Crystal record: RuWCN (P63mc)

RuWCN was modelled from RuMoCN (P63mc; itself made from MoN by substitution) by replacing Mo by W.

How was it computed?
VASP relaxed the cell in r2SCAN, with PBE PAW potentials (C, N, Ru_pv, W_sv), a 520 eV cutoff, Gaussian smearing of 0.1 eV. A copy was also relaxed with PBEsol (VASP) and the machine-learned potential SevenNet-l3i5.

Computing times, on virtual CPUs of a shared AMD EPYC server
Method | k-points | One run
r2SCAN (VASP) | 14×14×3 | not given
r2SCAN (GPAW) | 14×14×3 | 2.3 min on 8 CPUs
PBEsol (VASP) | 14×14×3 | not given
revTPSS (VASP) | 14×14×3 | not given
SevenNet-l3i5 | n/a | under 1 s on 1 CPU
One run is the wall time to compute the 8-atom cell from scratch, at fixed geometry with those k-points, plus any analysis of its bands, orbitals and charges, which differs between methods.

A machine-learned potential finds that this structure, once disturbed, distorts and gains at least 182 meV per atom. The formation energy's elemental references include diamond-cubic C. The density of states is a broadened average over interpolated bands, and can be 20% or more from the value at the Fermi level itself.

What does the calculation predict?
Formation energy (eV/atom): r2SCAN gives 0.224, PBEsol gives 0.172, SevenNet-l3i5 gives 0.240
Volume per atom (Å³): r2SCAN gives 10.54, PBEsol gives 10.26, SevenNet-l3i5 gives 10.40
Density of states at E_F (states/eV per atom): r2SCAN gives 0.59, PBEsol gives 0.64

It has no band gap in r2SCAN, and the states at the Fermi level are mainly Ru d and W d.

What is known of its stability?
At 0 K, SevenNet-l3i5 finds a vibration that is very soft or unstable. In r2SCAN it is unstable against its elements.

Where are the atoms?
data_RuWCN
_symmetry_space_group_name_H-M 'P63mc'
_symmetry_Int_Tables_number 186
_cell_length_a 2.889
_cell_length_b 2.889
_cell_length_c 11.669
_cell_angle_alpha 90
_cell_angle_beta 90
_cell_angle_gamma 120
loop_
_atom_site_label
_atom_site_fract_x
_atom_site_fract_y
_atom_site_fract_z
C1 0.3333 0.6667 0.1296
N1 0.3333 0.6667 0.3925
W1 0 0 0.4974
Ru1 0 0 0.2305